Relaxed structures: TiCo2Al

In TiCo2Al, one Ti atom in 8 was replaced by Cr, Ru or Pt. All runs used one cell of 32 atoms, in which the atoms and the lattice relaxed.

Cr substituting for Ti in TiCo2Al (Fm-3m), 1 in 8, spin-polarized, relaxed in r2SCAN (VASP):
{"group": "Fm-3m", "cell": {"a": 11.566}, "sites": [["Al", "8c", 0.25, 0.25, 0.25], ["Al", "24e", 0, 0, 0.247], ["Co", "32f", 0.1245, 0.1245, 0.3755], ["Co", "32f", 0.1246, 0.1246, 0.1246], ["Cr", "4a", 0, 0, 0], ["Ti", "4b", 0, 0, 0.5], ["Ti", "24d", 0, 0.25, 0.25]]}

Cr substituting for Ti in TiCo2Al (Fm-3m), 1 in 8, spin-polarized, relaxed in PBEsol (VASP):
{"group": "Fm-3m", "cell": {"a": 11.491}, "sites": [["Al", "8c", 0.25, 0.25, 0.25], ["Al", "24e", 0, 0, 0.2476], ["Co", "32f", 0.1243, 0.1243, 0.1243], ["Co", "32f", 0.1245, 0.1245, 0.3755], ["Cr", "4a", 0, 0, 0], ["Ti", "4b", 0, 0, 0.5], ["Ti", "24d", 0, 0.25, 0.25]]}

Ru substituting for Ti in TiCo2Al (Fm-3m), 1 in 8, spin-polarized, relaxed in r2SCAN (VASP):
{"group": "Fm-3m", "cell": {"a": 11.61}, "sites": [["Al", "8c", 0.25, 0.25, 0.25], ["Al", "24e", 0, 0, 0.2496], ["Co", "32f", 0.1243, 0.1243, 0.3757], ["Co", "32f", 0.1246, 0.1246, 0.1246], ["Ru", "4a", 0, 0, 0], ["Ti", "4b", 0, 0, 0.5], ["Ti", "24d", 0, 0.25, 0.25]]}

Ru substituting for Ti in TiCo2Al (Fm-3m), 1 in 8, spin-polarized, relaxed in PBEsol (VASP):
{"group": "Fm-3m", "cell": {"a": 11.526}, "sites": [["Al", "8c", 0.25, 0.25, 0.25], ["Al", "24e", 0, 0, 0.2486], ["Co", "32f", 0.1243, 0.1243, 0.3757], ["Co", "32f", 0.1251, 0.1251, 0.1251], ["Ru", "4a", 0, 0, 0], ["Ti", "4b", 0, 0, 0.5], ["Ti", "24d", 0, 0.25, 0.25]]}

Pt substituting for Ti in TiCo2Al (Fm-3m), 1 in 8, spin-polarized, relaxed in r2SCAN (VASP):
{"group": "Fm-3m", "cell": {"a": 11.613}, "sites": [["Al", "8c", 0.25, 0.25, 0.25], ["Al", "24e", 0, 0, 0.249], ["Co", "32f", 0.124, 0.124, 0.376], ["Co", "32f", 0.1259, 0.1259, 0.1259], ["Pt", "4a", 0, 0, 0], ["Ti", "4b", 0, 0, 0.5], ["Ti", "24d", 0, 0.25, 0.25]]}

Pt substituting for Ti in TiCo2Al (Fm-3m), 1 in 8, spin-polarized, relaxed in PBEsol (VASP):
{"group": "Fm-3m", "cell": {"a": 11.521}, "sites": [["Al", "8c", 0.25, 0.25, 0.25], ["Al", "24e", 0, 0, 0.2473], ["Co", "32f", 0.124, 0.124, 0.376], ["Co", "32f", 0.1271, 0.1271, 0.1271], ["Pt", "4a", 0, 0, 0], ["Ti", "4b", 0, 0, 0.5], ["Ti", "24d", 0, 0.25, 0.25]]}
